Relaxed structures: ZrMoS4

In ZrMoS4, every Zr atom was replaced by V, Sn or Hf. Each began in the structure of ZrMoS4, and the atoms and the lattice relaxed within its symmetry.

ZrMoS4 (Pm), relaxed in LDA (GPAW):
{"group": "Pm", "cell": {"a": 5.791, "b": 3.279, "c": 6.046, "beta": 107.86}, "sites": [["Mo", "1a", 0.0026, 0, 0.9992], ["S", "1a", 0.2291, 0, 0.7246], ["S", "1a", 0.4069, 0, 0.275], ["S", "1b", 0.7659, 0.5, 0.7369], ["S", "1b", 0.9349, 0.5, 0.2618], ["Zr", "1b", 0.4926, 0.5, 0.9985]]}

ZrMoS4 (Pm), relaxed in SCAN+rVV10 (VASP):
{"group": "Pm", "cell": {"a": 5.91, "b": 3.336, "c": 6.382, "beta": 107.93}, "sites": [["Mo", "1a", 0.0031, 0, 0.999], ["S", "1a", 0.2303, 0, 0.7377], ["S", "1a", 0.4063, 0, 0.2621], ["S", "1b", 0.7676, 0.5, 0.7499], ["S", "1b", 0.9345, 0.5, 0.2484], ["Zr", "1b", 0.4902, 0.5, 0.9989]]}

ZrMoS4 (Pm), relaxed in optB88-vdW (CP2K):
{"group": "Pm", "cell": {"a": 5.934, "b": 3.372, "c": 6.347, "beta": 107.73}, "sites": [["Mo", "1a", 0.0021, 0, 0.9991], ["S", "1a", 0.2326, 0, 0.7338], ["S", "1a", 0.407, 0, 0.2662], ["S", "1b", 0.7662, 0.5, 0.7442], ["S", "1b", 0.9327, 0.5, 0.2538], ["Zr", "1b", 0.4914, 0.5, 0.999]]}

VMoS4 (Pm), relaxed in r2SCAN+D3(BJ) (our DFT code):
{"group": "Pm", "cell": {"a": 5.505, "b": 3.169, "c": 6.217, "beta": 107.33}, "sites": [["Mo", "1a", 0.0015, 0, 0.9993], ["S", "1a", 0.2559, 0, 0.7487], ["S", "1a", 0.4244, 0, 0.2496], ["S", "1b", 0.7411, 0.5, 0.7454], ["S", "1b", 0.9123, 0.5, 0.254], ["V", "1b", 0.4968, 0.5, 0.9989]]}

VMoS4 (Pm), relaxed in rVV10 (our DFT code):
{"group": "Pm", "cell": {"a": 5.587, "b": 3.216, "c": 6.275, "beta": 107.45}, "sites": [["Mo", "1a", 0.0009, 0, 0.9993], ["S", "1a", 0.2551, 0, 0.7475], ["S", "1a", 0.4247, 0, 0.2509], ["S", "1b", 0.7406, 0.5, 0.7437], ["S", "1b", 0.9131, 0.5, 0.2558], ["V", "1b", 0.4975, 0.5, 0.9989]]}

VMoS4 (Pm), relaxed in SCAN+rVV10 (VASP):
{"group": "Pm", "cell": {"a": 5.502, "b": 3.171, "c": 6.279, "beta": 107.14}, "sites": [["Mo", "1a", 0.0017, 0, 0.9993], ["S", "1a", 0.2569, 0, 0.7512], ["S", "1a", 0.4242, 0, 0.2471], ["S", "1b", 0.7419, 0.5, 0.7484], ["S", "1b", 0.9116, 0.5, 0.2511], ["V", "1b", 0.4958, 0.5, 0.9989]]}

VMoS4 (Pm), relaxed in HSE06+D3(BJ) (our DFT code):
{"group": "Pm", "cell": {"a": 5.397, "b": 3.107, "c": 5.999, "beta": 107.8}, "sites": [["Mo", "1a", 0.0029, 0, 0.9995], ["S", "1a", 0.2528, 0, 0.7389], ["S", "1a", 0.4297, 0, 0.2592], ["S", "1b", 0.7366, 0.5, 0.737], ["S", "1b", 0.9149, 0.5, 0.2629], ["V", "1b", 0.4952, 0.5, 0.9985]]}

VMoS4 (Pm), relaxed in optB88-vdW (CP2K):
{"group": "Pm", "cell": {"a": 5.564, "b": 3.205, "c": 6.285, "beta": 107.33}, "sites": [["Mo", "1a", 0.0007, 0, 0.9993], ["S", "1a", 0.2557, 0, 0.7482], ["S", "1a", 0.4246, 0, 0.2502], ["S", "1b", 0.7405, 0.5, 0.7438], ["S", "1b", 0.9128, 0.5, 0.2557], ["V", "1b", 0.4978, 0.5, 0.9988]]}

SnMoS4 (Pm), relaxed in rVV10 (our DFT code):
{"group": "Pm", "cell": {"a": 6.224, "b": 3.436, "c": 6.439, "beta": 110.86}, "sites": [["Mo", "1a", 0.9758, 0, 0.0014], ["S", "1a", 0.2805, 0, 0.3778], ["S", "1a", 0.7392, 0, 0.2176], ["S", "1b", 0.2463, 0.5, 0.9526], ["S", "1b", 0.7216, 0.5, 0.7748], ["Sn", "1b", 0.0326, 0.5, 0.5078]]}

SnMoS4 (Pm), relaxed in HSE06+D3(BJ) (our DFT code):
{"group": "Pm", "cell": {"a": 6.066, "b": 3.318, "c": 6.082, "beta": 110.14}, "sites": [["Mo", "1a", 0.988, 0, 0.9988], ["S", "1a", 0.2759, 0, 0.391], ["S", "1a", 0.7354, 0, 0.2217], ["S", "1b", 0.2555, 0.5, 0.9465], ["S", "1b", 0.727, 0.5, 0.7691], ["Sn", "1b", 0.0142, 0.5, 0.5047]]}

SnMoS4 (Pm), relaxed in optB88-vdW (CP2K):
{"group": "Pm", "cell": {"a": 6.232, "b": 3.442, "c": 6.482, "beta": 111.25}, "sites": [["Mo", "1a", 0.9733, 0, 0.0019], ["S", "1a", 0.2825, 0, 0.3737], ["S", "1a", 0.7384, 0, 0.215], ["S", "1b", 0.245, 0.5, 0.9556], ["S", "1b", 0.7191, 0.5, 0.7776], ["Sn", "1b", 0.0378, 0.5, 0.5081]]}

HfMoS4 (Pm), relaxed in r2SCAN+D3(BJ) (our DFT code):
{"group": "Pm", "cell": {"a": 5.872, "b": 3.317, "c": 6.337, "beta": 107.66}, "sites": [["Hf", "1b", 0.4948, 0.5, 0.999], ["Mo", "1a", 0.9994, 0, 0.9992], ["S", "1a", 0.2353, 0, 0.7396], ["S", "1a", 0.4066, 0, 0.26], ["S", "1b", 0.7652, 0.5, 0.7468], ["S", "1b", 0.9307, 0.5, 0.2513]]}

HfMoS4 (Pm), relaxed in rVV10 (our DFT code):
{"group": "Pm", "cell": {"a": 5.946, "b": 3.364, "c": 6.343, "beta": 107.88}, "sites": [["Hf", "1b", 0.495, 0.5, 0.999], ["Mo", "1a", 0.9992, 0, 0.9991], ["S", "1a", 0.2346, 0, 0.7361], ["S", "1a", 0.4084, 0, 0.2638], ["S", "1b", 0.7633, 0.5, 0.743], ["S", "1b", 0.9315, 0.5, 0.2549]]}

HfMoS4 (Pm), relaxed in LDA (GPAW):
{"group": "Pm", "cell": {"a": 5.765, "b": 3.264, "c": 6.066, "beta": 108.01}, "sites": [["Hf", "1b", 0.4949, 0.5, 0.9987], ["Mo", "1a", 0.0002, 0, 0.9992], ["S", "1a", 0.2309, 0, 0.7273], ["S", "1a", 0.4098, 0, 0.2723], ["S", "1b", 0.7622, 0.5, 0.7363], ["S", "1b", 0.934, 0.5, 0.2622]]}

HfMoS4 (Pm), relaxed in SCAN+rVV10 (VASP):
{"group": "Pm", "cell": {"a": 5.856, "b": 3.31, "c": 6.363, "beta": 107.34}, "sites": [["Hf", "1b", 0.494, 0.5, 0.9989], ["Mo", "1a", 0.9991, 0, 0.9992], ["S", "1a", 0.2379, 0, 0.7412], ["S", "1a", 0.4066, 0, 0.2582], ["S", "1b", 0.7662, 0.5, 0.7489], ["S", "1b", 0.9283, 0.5, 0.2496]]}

HfMoS4 (Pm), relaxed in HSE06+D3(BJ) (our DFT code):
{"group": "Pm", "cell": {"a": 5.811, "b": 3.269, "c": 6.125, "beta": 108.08}, "sites": [["Hf", "1b", 0.4961, 0.5, 0.9992], ["Mo", "1a", 0.998, 0, 0.9989], ["S", "1a", 0.2304, 0, 0.731], ["S", "1a", 0.4071, 0, 0.2691], ["S", "1b", 0.7646, 0.5, 0.738], ["S", "1b", 0.9358, 0.5, 0.2598]]}

HfMoS4 (Pm), relaxed in optB88-vdW (CP2K):
{"group": "Pm", "cell": {"a": 5.897, "b": 3.348, "c": 6.356, "beta": 107.76}, "sites": [["Hf", "1b", 0.4943, 0.5, 0.9991], ["Mo", "1a", 0.9993, 0, 0.9991], ["S", "1a", 0.2366, 0, 0.7372], ["S", "1a", 0.41, 0, 0.2627], ["S", "1b", 0.7617, 0.5, 0.7435], ["S", "1b", 0.9301, 0.5, 0.2544]]}

VMoS4 (Pm), held on the lattice of ZrMoS4, relaxed in r2SCAN+D3(BJ) (our DFT code):
{"group": "Pm", "cell": {"a": 5.907, "b": 3.337, "c": 6.313, "beta": 107.69}, "sites": [["Mo", "1a", 0.0012, 0, 0.999], ["S", "1a", 0.2609, 0, 0.761], ["S", "1a", 0.4157, 0, 0.2378], ["S", "1b", 0.7495, 0.5, 0.7577], ["S", "1b", 0.9073, 0.5, 0.2415], ["V", "1b", 0.4974, 0.5, 0.9989]]}

VMoS4 (Pm), held on the lattice of ZrMoS4, relaxed in rVV10 (our DFT code):
{"group": "Pm", "cell": {"a": 5.975, "b": 3.383, "c": 6.328, "beta": 107.84}, "sites": [["Mo", "1a", 0.001, 0, 0.9988], ["S", "1a", 0.2599, 0, 0.7578], ["S", "1a", 0.4167, 0, 0.2412], ["S", "1b", 0.7484, 0.5, 0.7543], ["S", "1b", 0.9082, 0.5, 0.245], ["V", "1b", 0.4977, 0.5, 0.9989]]}

VMoS4 (Pm), held on the lattice of ZrMoS4, relaxed in SCAN+rVV10 (VASP):
{"group": "Pm", "cell": {"a": 5.909, "b": 3.336, "c": 6.383, "beta": 107.93}, "sites": [["Mo", "1a", 0.001, 0, 0.9997], ["S", "1a", 0.2598, 0, 0.7637], ["S", "1a", 0.4174, 0, 0.2351], ["S", "1b", 0.749, 0.5, 0.7607], ["S", "1b", 0.9072, 0.5, 0.239], ["V", "1b", 0.4976, 0.5, 0.9978]]}

VMoS4 (Pm), held on the lattice of ZrMoS4, relaxed in HSE06+D3(BJ) (our DFT code):
{"group": "Pm", "cell": {"a": 5.83, "b": 3.279, "c": 6.099, "beta": 108.11}, "sites": [["Mo", "1a", 0.0016, 0, 0.999], ["S", "1a", 0.2596, 0, 0.7537], ["S", "1a", 0.4193, 0, 0.245], ["S", "1b", 0.7462, 0.5, 0.7504], ["S", "1b", 0.909, 0.5, 0.2492], ["V", "1b", 0.4964, 0.5, 0.9986]]}

VMoS4 (Pm), held on the lattice of ZrMoS4, relaxed in optB88-vdW (CP2K):
{"group": "Pm", "cell": {"a": 5.934, "b": 3.372, "c": 6.347, "beta": 107.73}, "sites": [["Mo", "1a", 0.0008, 0, 0.9989], ["S", "1a", 0.2601, 0, 0.7584], ["S", "1a", 0.4172, 0, 0.2405], ["S", "1b", 0.7478, 0.5, 0.7545], ["S", "1b", 0.9081, 0.5, 0.2449], ["V", "1b", 0.498, 0.5, 0.9989]]}
